Magnetic moments of LuCrSn (Pnma)

The starting structure is that of LuNiSn (Pnma), with Ni replaced by Cr.

Method
VASP relaxed the atoms and the lattice in PBE, with PBE PAW potentials (Cr_pv, Sn_d, Lu_3), a 520 eV cutoff, Gaussian smearing of 0.1 eV and 4×6×3 k-points along the computed cell's own vectors. The spins are collinear and spin–orbit coupling is left out, so no moment has an orbital part. An atom's moment is the part within a sphere round it, so the atoms' moments needn't add up to the cell's. In a test, such moments on V to Ni lay typically 0.2 to 0.4 μB from measured ordered moments. In a test, a search of spin orders like the one below ended with antiparallel spins for three in four known antiferromagnets, and with parallel ones for seven in eight ferromagnets.

Computing times, on virtual CPUs of a shared Intel Xeon server
Method | k-points | Work | Runs | Total CPU time
PBE (VASP) | 4×6×3 | 1 cell of 12 atoms, relaxed | 23 | 21 h
A total includes any relaxation, mostly from another method's geometry, and further runs for band edges, spin states, other properties or references, whose cells and meshes can differ.

The PBE formation energy is against the pure elements, each relaxed by the same method, and has no fitted corrections. In a test on known compounds, such values lay typically 0.05 eV per atom from measured enthalpies, and over 0.18 in one case of ten. It doesn't show whether the crystal is stable against other compounds.

Results
Property | Method and value
Net spin moment of the 12-atom cell | PBE gives 0.00 μB
Formation energy | PBE gives −0.226 eV/atom
Volume | PBE gives 22.37 Å³ per atom

In PBE the state given has antiparallel spins that cancel, and no gap or one of under 0.1 eV. Its spins started with sizes of 3 μB on Cr. The crystal was first relaxed from a start with parallel spins, and two other patterns of signs were then tried at that geometry. The lower lay 57 meV per atom of Cr below the first state, so it was relaxed in its turn and is the one given. The first had parallel spins, with a net moment of 16.06 μB for this cell. An order that wasn't tried may lie lower. The relaxation kept the symmetry of the atoms and their starting spins. Any distortions of under 0.02 Å were then averaged out.

Structure
The crystal is orthorhombic (Pnma). Its 12-atom cell in JSON:
{"lattice_angstrom": [[7.339, 0.0, 0.0], [0.0, 4.3799, 0.0], [0.0, 0.0, 8.3504]], "species": ["Cr", "Cr", "Cr", "Cr", "Sn", "Sn", "Sn", "Sn", "Lu", "Lu", "Lu", "Lu"], "fractional": [[0.1148, 0.25, 0.542], [0.6148, 0.25, 0.958], [0.3852, 0.75, 0.042], [0.8852, 0.75, 0.458], [0.7494, 0.25, 0.6329], [0.2494, 0.25, 0.8671], [0.7506, 0.75, 0.1329], [0.2506, 0.75, 0.3671], [0.4653, 0.75, 0.6831], [0.9653, 0.75, 0.8169], [0.0347, 0.25, 0.1831], [0.5347, 0.25, 0.3169]]}

Spin moments in μB, in the same order of atoms:
PBE: 3.34 −3.34 3.34 −3.34 0.04 −0.04 0.04 −0.04 0.02 −0.02 0.02 −0.02